Relaxed structures: Nb2C

In Nb2C, one Nb atom in 18 was replaced by Ti, Hf or W. All runs used one cell of 27 atoms, in which the atoms and the lattice relaxed.

Ti substituting for Nb in Nb2C (P-3m1), 1 in 18, relaxed in r2SCAN (VASP):
{"group": "R3m", "cell": {"a": 9.378, "c": 14.924}, "sites": [["C", "9b", 0.2219, 0.1109, 0.1108], ["C", "9b", 0.2221, 0.4442, 0.4441], ["C", "9b", 0.2222, 0.4443, 0.111], ["Nb", "3a", 0, 0, 0.3609], ["Nb", "3a", 0, 0, 0.6938], ["Nb", "9b", 0.1107, 0.2213, 0.1947], ["Nb", "9b", 0.1107, 0.5554, 0.1947], ["Nb", "9b", 0.1109, 0.2218, 0.862], ["Nb", "18c", 0.0015, 0.3346, 0.694], ["Ti", "3a", 0, 0, 0.0291]]}

Ti substituting for Nb in Nb2C (P-3m1), 1 in 18, relaxed in PBEsol (Quantum ESPRESSO):
{"group": "R3m", "cell": {"a": 9.306, "c": 14.805}, "sites": [["C", "9b", 0.2216, 0.1108, 0.1109], ["C", "9b", 0.2221, 0.4441, 0.444], ["C", "9b", 0.2221, 0.4443, 0.111], ["Nb", "3a", 0, 0, 0.361], ["Nb", "3a", 0, 0, 0.6937], ["Nb", "9b", 0.1107, 0.2215, 0.1947], ["Nb", "9b", 0.1109, 0.5555, 0.1945], ["Nb", "9b", 0.1109, 0.2219, 0.8618], ["Nb", "18c", 0.0015, 0.3345, 0.6941], ["Ti", "3a", 0, 0, 0.0297]]}

Hf substituting for Nb in Nb2C (P-3m1), 1 in 18, relaxed in r2SCAN (VASP):
{"group": "R3m", "cell": {"a": 9.412, "c": 14.983}, "sites": [["C", "9b", 0.2209, 0.4418, 0.4449], ["C", "9b", 0.2218, 0.1109, 0.1117], ["C", "9b", 0.2219, 0.1109, 0.4441], ["Hf", "3a", 0, 0, 0.6905], ["Nb", "3a", 0, 0, 0.0287], ["Nb", "3a", 0, 0, 0.3605], ["Nb", "9b", 0.1098, 0.5549, 0.1936], ["Nb", "9b", 0.1101, 0.555, 0.8621], ["Nb", "9b", 0.1107, 0.2214, 0.8616], ["Nb", "18c", 0.0001, 0.3327, 0.0277]]}

Hf substituting for Nb in Nb2C (P-3m1), 1 in 18, relaxed in PBEsol (Quantum ESPRESSO):
{"group": "R3m", "cell": {"a": 9.342, "c": 14.868}, "sites": [["C", "9b", 0.2209, 0.4418, 0.7782], ["C", "9b", 0.2218, 0.1109, 0.4451], ["C", "9b", 0.2219, 0.1109, 0.7774], ["Hf", "3a", 0, 0, 0.0234], ["Nb", "3a", 0, 0, 0.3623], ["Nb", "3a", 0, 0, 0.6939], ["Nb", "9b", 0.1098, 0.5549, 0.5267], ["Nb", "9b", 0.1101, 0.555, 0.1953], ["Nb", "9b", 0.1107, 0.2214, 0.1948], ["Nb", "18c", 0.0003, 0.3327, 0.3613]]}

W substituting for Nb in Nb2C (P-3m1), 1 in 18, relaxed in r2SCAN (VASP):
{"group": "R3m", "cell": {"a": 9.376, "c": 14.895}, "sites": [["C", "9b", 0.2197, 0.1099, 0.1105], ["C", "9b", 0.2219, 0.4438, 0.1108], ["C", "9b", 0.2221, 0.4442, 0.4447], ["Nb", "3a", 0, 0, 0.3607], ["Nb", "3a", 0, 0, 0.6944], ["Nb", "9b", 0.1108, 0.2217, 0.5274], ["Nb", "9b", 0.1109, 0.2218, 0.862], ["Nb", "9b", 0.1109, 0.5555, 0.8614], ["Nb", "18c", 0.0011, 0.3341, 0.694], ["W", "3a", 0, 0, 0.0307]]}

W substituting for Nb in Nb2C (P-3m1), 1 in 18, relaxed in PBEsol (Quantum ESPRESSO):
{"group": "R3m", "cell": {"a": 9.308, "c": 14.783}, "sites": [["C", "9b", 0.22, 0.11, 0.1106], ["C", "9b", 0.2219, 0.4439, 0.1107], ["C", "9b", 0.2221, 0.4443, 0.4446], ["Nb", "3a", 0, 0, 0.3607], ["Nb", "3a", 0, 0, 0.6944], ["Nb", "9b", 0.1108, 0.2216, 0.5273], ["Nb", "9b", 0.1108, 0.2216, 0.8619], ["Nb", "9b", 0.1109, 0.5554, 0.8613], ["Nb", "18c", 0.0011, 0.3341, 0.6941], ["W", "3a", 0, 0, 0.0306]]}
